Relaxed structures: YCl

The crystal structure of YCl was changed from R-3m to wurtzite, zinc blende or CsCl type. The composition was held, and the atoms and the lattice relaxed within each structure's symmetry.

YCl (R-3m), relaxed in LDA (VASP):
{"group": "R-3m", "cell": {"a": 3.609, "c": 27.391}, "sites": [["Cl", "6c", 0, 0, 0.3855], ["Y", "6c", 0, 0, 0.2176]]}

YCl (P63mc), relaxed in r2SCAN+D3(BJ) (VASP):
{"group": "P6_3mc", "cell": {"a": 3.58, "c": 9.323}, "sites": [["Cl", "2b", "1/3", "2/3", 0.3327], ["Y", "2b", "1/3", "2/3", 0.0433]]}

YCl (P63mc), relaxed in rev-vdW-DF2 (Quantum ESPRESSO):
{"group": "P6_3mc", "cell": {"a": 3.562, "c": 9.32}, "sites": [["Cl", "2b", "1/3", "2/3", 0.3326], ["Y", "2b", "1/3", "2/3", 0.0434]]}

YCl (P63mc), relaxed in LDA (VASP):
{"group": "P6_3mc", "cell": {"a": 3.49, "c": 9.091}, "sites": [["Cl", "2b", "1/3", "2/3", 0.3334], ["Y", "2b", "1/3", "2/3", 0.0426]]}

YCl (P63mc), relaxed in r2SCAN+rVV10 (VASP):
{"group": "P6_3mc", "cell": {"a": 3.585, "c": 9.324}, "sites": [["Cl", "2b", "1/3", "2/3", 0.3328], ["Y", "2b", "1/3", "2/3", 0.0432]]}

YCl (F-43m), unstable to distortion according to a learned potential, relaxed in r2SCAN+D3(BJ) (VASP):
{"group": "F-43m", "cell": {"a": 6.179}, "sites": [["Cl", "4d", 0.25, 0.25, 0.75], ["Y", "4a", 0, 0, 0]]}

YCl (F-43m), unstable to distortion according to a learned potential, relaxed in rev-vdW-DF2 (Quantum ESPRESSO):
{"group": "F-43m", "cell": {"a": 6.173}, "sites": [["Cl", "4d", 0.25, 0.25, 0.75], ["Y", "4a", 0, 0, 0]]}

YCl (F-43m), unstable to distortion according to a learned potential, relaxed in LDA (VASP):
{"group": "F-43m", "cell": {"a": 6.048}, "sites": [["Cl", "4d", 0.25, 0.25, 0.75], ["Y", "4a", 0, 0, 0]]}

YCl (F-43m), unstable to distortion according to a learned potential, relaxed in r2SCAN+rVV10 (VASP):
{"group": "F-43m", "cell": {"a": 6.185}, "sites": [["Cl", "4d", 0.25, 0.25, 0.75], ["Y", "4a", 0, 0, 0]]}

YCl (Pm-3m), relaxed in r2SCAN+D3(BJ) (VASP):
{"group": "Pm-3m", "cell": {"a": 3.432}, "sites": [["Cl", "1b", 0.5, 0.5, 0.5], ["Y", "1a", 0, 0, 0]]}

YCl (Pm-3m), relaxed in rev-vdW-DF2 (Quantum ESPRESSO):
{"group": "Pm-3m", "cell": {"a": 3.439}, "sites": [["Cl", "1b", 0.5, 0.5, 0.5], ["Y", "1a", 0, 0, 0]]}

YCl (Pm-3m), relaxed in LDA (VASP):
{"group": "Pm-3m", "cell": {"a": 3.361}, "sites": [["Cl", "1b", 0.5, 0.5, 0.5], ["Y", "1a", 0, 0, 0]]}

YCl (Pm-3m), relaxed in r2SCAN+rVV10 (VASP):
{"group": "Pm-3m", "cell": {"a": 3.439}, "sites": [["Cl", "1b", 0.5, 0.5, 0.5], ["Y", "1a", 0, 0, 0]]}
